Relaxed structures: LiCoO2

Films of LiCoO2 with (11-20) faces were cut to different thicknesses. Each has the bulk's composition, and bare surfaces. The in-plane lattice was held at the bulk's, and all atoms relaxed.

The (11-20) surface of LiCoO2 (P63mc), 4.3 Å film, relaxed in PBE (VASP):
24
Lattice="9.5076 0 0 0 4.9114 0 0 0 15.8357" pbc="T T F"
O 8.531 0.38 6.575
Li 2.25 0.876 6.558
O 1.01 2.32 6.578
O 5.763 2.591 6.578
Li 7.004 4.035 6.558
O 3.777 4.531 6.575
Co 4.78 1.089 6.67
Co 0.026 3.823 6.67
O 5.866 0.114 7.918
Co 9.488 1.399 7.918
Li 7.037 1.623 7.918
O 3.637 1.951 7.918
O 8.391 2.961 7.918
Li 2.283 3.288 7.918
Co 4.734 3.512 7.918
O 1.112 4.797 7.918
Co 4.78 1.089 9.165
Co 0.026 3.823 9.165
O 8.531 0.38 9.261
Li 2.25 0.876 9.278
O 1.01 2.32 9.257
O 5.763 2.591 9.257
Li 7.004 4.035 9.278
O 3.777 4.531 9.261

The (11-20) surface of LiCoO2 (P63mc), 5.7 Å film, relaxed in PBE (VASP):
32
Lattice="9.5076 0 0 0 4.9114 0 0 0 17.2536" pbc="T T F"
O 1.005 2.223 6.547
O 5.759 2.689 6.547
O 8.471 0.371 6.56
Co 4.743 1.159 6.589
Co 9.497 3.753 6.589
O 3.717 4.541 6.56
Li 2.277 0.872 6.887
Li 7.031 4.04 6.887
Li 7.143 1.573 7.299
Li 2.389 3.339 7.299
O 5.742 0.286 7.883
Co 9.497 1.307 7.879
O 3.736 2.007 7.885
O 8.49 2.904 7.885
Co 4.743 3.604 7.879
O 0.988 4.625 7.883
O 8.49 0.448 9.369
Co 4.743 1.149 9.375
O 0.988 2.17 9.37
O 5.742 2.742 9.37
Co 9.497 3.763 9.375
O 3.736 4.463 9.369
Li 2.389 0.883 9.954
Li 7.143 4.028 9.954
Li 7.031 1.584 10.367
Li 2.277 3.328 10.367
O 5.759 0.233 10.707
Co 9.497 1.297 10.665
O 3.717 2.085 10.694
O 8.471 2.826 10.694
Co 4.743 3.614 10.665
O 1.005 4.679 10.707

The (11-20) surface of LiCoO2 (P63mc), 7.1 Å film, relaxed in PBE (VASP):
40
Lattice="9.5076 0 0 0 4.9114 0 0 0 18.6715" pbc="T T F"
O 8.464 0.446 6.574
Li 2.238 0.838 6.606
Co 4.764 1.074 6.589
O 1.033 2.309 6.559
O 5.786 2.603 6.559
Co 0.01 3.837 6.589
Li 6.992 4.074 6.606
O 3.711 4.466 6.574
Li 7.095 1.608 7.677
Li 2.341 3.303 7.677
O 5.764 0.168 7.902
Co 9.498 1.414 7.875
O 3.748 1.878 7.927
O 8.502 3.034 7.927
Co 4.744 3.497 7.875
O 1.011 4.743 7.902
O 8.494 0.585 9.336
Li 2.305 0.79 9.336
Co 4.764 1.036 9.336
O 1.011 2.249 9.336
O 5.765 2.662 9.336
Co 0.01 3.876 9.336
Li 7.058 4.121 9.336
O 3.74 4.326 9.336
O 3.748 1.878 10.745
O 8.502 3.034 10.745
O 5.764 0.168 10.769
Co 9.498 1.414 10.796
Co 4.744 3.497 10.796
O 1.011 4.743 10.769
Li 7.095 1.608 10.994
Li 2.341 3.303 10.994
O 8.464 0.446 12.097
Li 2.238 0.838 12.065
Co 4.764 1.074 12.082
O 1.033 2.309 12.113
O 5.786 2.603 12.113
Co 0.01 3.837 12.082
Li 6.992 4.074 12.065
O 3.711 4.466 12.097
